Relaxed structures: Hf2Co2Pt2ZnAl

In Hf2Co2Pt2ZnAl, one Zn atom in 4 was replaced by Li or Cu. All runs used one cell of 32 atoms, in which the atoms and the lattice relaxed.

Hf2Co2Pt2ZnAl (P-4m2), spin-polarized, relaxed in PBEsol:
{"group": "P-4m2", "cell": {"a": 4.391, "c": 6.148}, "sites": [["Al", "1d", 0, 0, 0.5], ["Co", "2g", 0, 0.5, 0.2522], ["Hf", "1a", 0, 0, 0], ["Hf", "1c", 0.5, 0.5, 0.5], ["Pt", "2g", 0, 0.5, 0.7461], ["Zn", "1b", 0.5, 0.5, 0]]}

Li substituting for Zn in Hf2Co2Pt2ZnAl (P-4m2), 1 in 4, spin-polarized, relaxed in PBEsol:
{"group": "I-4m2", "cell": {"a": 8.762, "c": 12.327}, "sites": [["Al", "8h", 0.2498, 0.2502, 0.25], ["Co", "8i", 0, 0.2502, 0.3737], ["Co", "8i", 0, 0.2507, 0.8737], ["Hf", "2c", 0, 0.5, 0.25], ["Hf", "2d", 0, 0.5, 0.75], ["Hf", "4e", 0, 0, 0.2496], ["Hf", "8g", 0.2499, 0.2499, 0], ["Li", "2a", 0, 0, 0], ["Pt", "8i", 0, 0.2486, 0.126], ["Pt", "8i", 0, 0.2498, 0.6269], ["Zn", "2b", 0, 0, 0.5], ["Zn", "4f", 0, 0.5, 0.0001]]}

Cu substituting for Zn in Hf2Co2Pt2ZnAl (P-4m2), 1 in 4, spin-polarized, relaxed in PBEsol:
{"group": "I-4m2", "cell": {"a": 8.755, "c": 12.33}, "sites": [["Al", "8h", 0.2498, 0.2502, 0.75], ["Co", "8i", 0, 0.249, 0.3746], ["Co", "8i", 0, 0.2504, 0.8738], ["Cu", "2a", 0, 0, 0], ["Hf", "2c", 0, 0.5, 0.25], ["Hf", "2d", 0, 0.5, 0.75], ["Hf", "4e", 0, 0, 0.2479], ["Hf", "8g", 0.248, 0.248, 0], ["Pt", "8i", 0, 0.2494, 0.6268], ["Pt", "8i", 0, 0.2515, 0.1277], ["Zn", "2b", 0, 0, 0.5], ["Zn", "4f", 0, 0.5, 0.5004]]}
